Relaxed structures: LaAgOSe

Hydrostatic pressure was applied to LaAgOSe. The atoms and the lattice relaxed at each pressure.

LaAgOSe (I41md), at 2 GPa, relaxed in PBEsol (Quantum ESPRESSO):
{"group": "I4_1md", "cell": {"a": 4.675, "c": 13.954}, "sites": [["Ag", "4a", 0, 0, 0.2413], ["La", "4a", 0, 0, 0.8173], ["O", "4a", 0, 0, 0.9807], ["Se", "4a", 0, 0, 0.4207]]}

LaAgOSe (I41md), at 4 GPa, relaxed in PBEsol (Quantum ESPRESSO):
{"group": "I4_1md", "cell": {"a": 4.625, "c": 13.946}, "sites": [["Ag", "4a", 0, 0, 0.2407], ["La", "4a", 0, 0, 0.8177], ["O", "4a", 0, 0, 0.9824], ["Se", "4a", 0, 0, 0.4192]]}

LaAgOSe (I41md), at 6 GPa, relaxed in PBEsol (Quantum ESPRESSO):
{"group": "I4_1md", "cell": {"a": 4.581, "c": 13.937}, "sites": [["Ag", "4a", 0, 0, 0.2402], ["La", "4a", 0, 0, 0.8181], ["O", "4a", 0, 0, 0.9837], ["Se", "4a", 0, 0, 0.418]]}
